Relaxed structures: Ca2Co3O8

In Ca2Co3O8, a fraction x of the Ca atoms was replaced by Mg. Every composition used one cell of 13 atoms with 2 of these sites, and the atoms and the lattice relaxed.

Ca2Co3O8 (C2/m), spin-polarized, relaxed in r2SCAN (VASP):
{"group": "C2/m", "cell": {"a": 10.922, "b": 5.722, "c": 4.894, "beta": 109.33}, "sites": [["Ca", "4i", 0.2273, 0.5, 0.1735], ["Co", "2a", 0, 0, 0], ["Co", "4h", 0, 0.2569, 0.5], ["O", "4i", 0.0955, 0, 0.4028], ["O", "4i", 0.1, 0.5, 0.4611], ["O", "8j", 0.0974, 0.2226, 0.8905]]}

Ca2Co3O8 (C2/m), spin-polarized, relaxed in PBEsol (VASP):
{"group": "C2/m", "cell": {"a": 10.79, "b": 5.735, "c": 4.882, "beta": 109.62}, "sites": [["Ca", "4i", 0.2256, 0.5, 0.1715], ["Co", "2a", 0, 0, 0], ["Co", "4h", 0, 0.2563, 0.5], ["O", "4i", 0.095, 0, 0.4018], ["O", "4i", 0.102, 0.5, 0.4663], ["O", "8j", 0.0977, 0.2216, 0.8887]]}

CaMgCo3O8 (Cm), spin-polarized, relaxed in PBEsol (VASP):
{"group": "Cm", "cell": {"a": 10.326, "b": 5.69, "c": 4.82, "beta": 109.4}, "sites": [["Ca", "2a", 0.224, 0.5, 0.1615], ["Co", "2a", 0.4994, 0.5, 0.998], ["Co", "4b", 0.4978, 0.2427, 0.5005], ["Mg", "2a", 0.2753, 0, 0.8376], ["O", "2a", 0.0984, 0, 0.406], ["O", "2a", 0.1025, 0.5, 0.4663], ["O", "2a", 0.3951, 0, 0.5648], ["O", "2a", 0.4004, 0.5, 0.5961], ["O", "4b", 0.1067, 0.2122, 0.8848], ["O", "4b", 0.3979, 0.2653, 0.0995]]}

Mg2Co3O8 (C2/m), spin-polarized, relaxed in r2SCAN (VASP):
{"group": "C2/m", "cell": {"a": 10.001, "b": 5.593, "c": 4.749, "beta": 109.63}, "sites": [["Co", "2a", 0, 0, 0], ["Co", "4h", 0, 0.2584, 0.5], ["Mg", "4i", 0.2267, 0.5, 0.1571], ["O", "4i", 0.1022, 0.5, 0.425], ["O", "4i", 0.1056, 0, 0.4146], ["O", "8j", 0.1117, 0.2268, 0.9023]]}

Mg2Co3O8 (C2/m), spin-polarized, relaxed in PBEsol (VASP):
{"group": "C2/m", "cell": {"a": 9.967, "b": 5.604, "c": 4.736, "beta": 109.48}, "sites": [["Co", "2a", 0, 0, 0], ["Co", "4h", 0, 0.2586, 0.5], ["Mg", "4i", 0.2254, 0.5, 0.1546], ["O", "4i", 0.1038, 0.5, 0.4292], ["O", "4i", 0.1038, 0, 0.4117], ["O", "8j", 0.1114, 0.2262, 0.8993]]}
